Relaxed structures: NaBiS2

The Na and Bi atoms of NaBiS2 were arranged in different patterns on the sites that they share. All patterns used one cell of 16 atoms with 8 of these sites, and the atoms and the lattice relaxed.

NaBiS2 (C2/m), relaxed in PBEsol:
{"group": "C2/m", "cell": {"a": 6.951, "b": 4.015, "c": 7.112, "beta": 109.02}, "sites": [["Bi", "2d", 0, 0.5, 0.5], ["Na", "2a", 0, 0, 0], ["S", "4i", 0.2463, 0, 0.7388]]}
